Relaxed structures: NiCu4

Films of NiCu4 with (110) faces were cut to different thicknesses. Each has the bulk's composition, and bare surfaces. Indices refer to the conventional cell of the ordered crystal (I4/m). On the cubic axes of the simpler crystal in which Ni and Cu aren't told apart, (110) is of the type {210}. The in-plane lattice was held at the bulk's, and all atoms relaxed.

The (110) surface of NiCu4 (I4/m), 4.0 Å film, relaxed in r2SCAN:
5
Lattice="4.3439 -0.0043 0 -1.4583 3.2513 0 0 0 16.1584" pbc="T T F"
Cu 2.201 2.94 6.615
Cu 1.472 0.66 7.283
Ni -0.729 1.626 8.079
Cu 1.413 2.587 8.875
Cu 0.685 0.307 9.543

The (110) surface of NiCu4 (I4/m), 4.0 Å film, relaxed in PBEsol:
5
Lattice="4.3303 -0.003 0 -1.4527 3.2389 0 0 0 16.1584" pbc="T T F"
Cu 2.192 2.929 6.617
Cu 1.467 0.658 7.283
Ni -0.726 1.619 8.079
Cu 1.411 2.578 8.876
Cu 0.685 0.307 9.541

The (110) surface of NiCu4 (I4/m), 4.0 Å film, relaxed in r2SCAN+rVV10:
5
Lattice="4.3258 -0.004 0 -1.4519 3.2372 0 0 0 16.1584" pbc="T T F"
Cu 2.188 2.925 6.611
Cu 1.463 0.656 7.284
Ni -0.726 1.619 8.079
Cu 1.411 2.577 8.874
Cu 0.686 0.308 9.548

The (110) surface of NiCu4 (I4/m), 7.9 Å film, relaxed in r2SCAN:
10
Lattice="4.3439 -0.0043 0 -1.4583 3.2513 0 0 0 20.1108" pbc="T T F"
Cu 2.201 2.94 6.615
Cu 1.472 0.66 7.292
Ni -0.701 1.638 8.05
Cu 1.44 2.599 8.872
Cu 0.713 0.32 9.661
Cu 2.902 1.302 10.45
Cu 0.716 2.274 11.239
Ni 2.857 3.234 12.061
Cu 2.143 0.961 12.819
Cu -0.045 1.933 13.496

The (110) surface of NiCu4 (I4/m), 7.9 Å film, relaxed in PBEsol:
10
Lattice="4.3303 -0.003 0 -1.4527 3.2389 0 0 0 20.1108" pbc="T T F"
Cu 2.191 2.928 6.622
Cu 1.465 0.657 7.298
Ni -0.7 1.632 8.057
Cu 1.435 2.589 8.875
Cu 0.711 0.319 9.663
Cu 2.893 1.298 10.448
Cu 0.716 2.266 11.235
Ni 2.851 3.224 12.054
Cu 2.139 0.959 12.813
Cu -0.04 1.927 13.489

The (110) surface of NiCu4 (I4/m), 7.9 Å film, relaxed in r2SCAN+rVV10:
10
Lattice="4.3258 -0.004 0 -1.4519 3.2372 0 0 0 20.1108" pbc="T T F"
Cu 2.186 2.925 6.616
Cu 1.461 0.655 7.298
Ni -0.701 1.63 8.056
Cu 1.433 2.587 8.875
Cu 0.71 0.318 9.663
Cu 2.89 1.296 10.448
Cu 0.715 2.265 11.236
Ni 2.849 3.222 12.055
Cu 2.139 0.959 12.813
Cu -0.038 1.927 13.494

The (110) surface of NiCu4 (I4/m), 11.9 Å film, relaxed in r2SCAN:
15
Lattice="4.3439 -0.0043 0 -1.4583 3.2513 0 0 0 24.0632" pbc="T T F"
Cu 2.195 2.937 6.614
Cu 1.466 0.658 7.294
Ni -0.707 1.636 8.053
Cu 1.439 2.598 8.87
Cu 0.715 0.321 9.659
Cu 2.904 1.302 10.454
Cu 0.718 2.275 11.244
Ni 0 0 12.032
Cu 2.168 0.972 12.819
Cu -0.018 1.945 13.609
Cu 2.17 2.926 14.405
Cu 1.447 0.649 15.193
Ni 3.593 1.611 16.01
Cu 1.419 2.589 16.769
Cu 0.69 0.31 17.449

The (110) surface of NiCu4 (I4/m), 11.9 Å film, relaxed in PBEsol:
15
Lattice="4.3303 -0.003 0 -1.4527 3.2389 0 0 0 24.0632" pbc="T T F"
Cu 2.182 2.924 6.626
Cu 1.457 0.653 7.304
Ni -0.708 1.628 8.064
Cu 1.431 2.587 8.879
Cu 0.711 0.319 9.665
Cu 2.893 1.298 10.457
Cu 0.715 2.266 11.246
Ni 0 0 12.032
Cu 2.162 0.97 12.817
Cu -0.015 1.938 13.606
Cu 2.167 2.917 14.398
Cu 1.446 0.649 15.185
Ni 3.586 1.608 15.999
Cu 1.421 2.583 16.759
Cu 0.695 0.312 17.437

The (110) surface of NiCu4 (I4/m), 11.9 Å film, relaxed in r2SCAN+rVV10:
15
Lattice="4.3258 -0.004 0 -1.4519 3.2372 0 0 0 24.0632" pbc="T T F"
Cu 2.179 2.922 6.623
Cu 1.455 0.652 7.307
Ni -0.708 1.627 8.067
Cu 1.431 2.586 8.88
Cu 0.711 0.319 9.667
Cu 2.89 1.296 10.459
Cu 0.715 2.265 11.246
Ni 0 0 12.032
Cu 2.159 0.969 12.817
Cu -0.016 1.937 13.604
Cu 2.163 2.914 14.396
Cu 1.443 0.647 15.183
Ni 3.582 1.607 15.997
Cu 1.419 2.581 16.756
Cu 0.695 0.312 17.44
